Relaxed structures: NiFe

In NiFe, every Fe atom was replaced by Cu or Pd. Each began in the structure of NiFe, and the atoms and the lattice relaxed within its symmetry.

NiPd (R-3m), held on the lattice of NiFe, spin-polarized, relaxed in PBEsol (Quantum ESPRESSO):
{"group": "R-3m", "cell": {"a": 2.472, "c": 12.207}, "sites": [["Ni", "3b", 0, 0, 0.5], ["Pd", "3a", 0, 0, 0]]}

NiPd (R-3m), held on the lattice of NiFe, spin-polarized, relaxed in PBE (VASP):
{"group": "R-3m", "cell": {"a": 2.516, "c": 12.398}, "sites": [["Ni", "3b", 0, 0, 0.5], ["Pd", "3a", 0, 0, 0]]}

NiPd (R-3m), held on the lattice of NiFe, spin-polarized, relaxed in r2SCAN (VASP):
{"group": "R-3m", "cell": {"a": 2.509, "c": 12.309}, "sites": [["Ni", "3b", 0, 0, 0.5], ["Pd", "3a", 0, 0, 0]]}
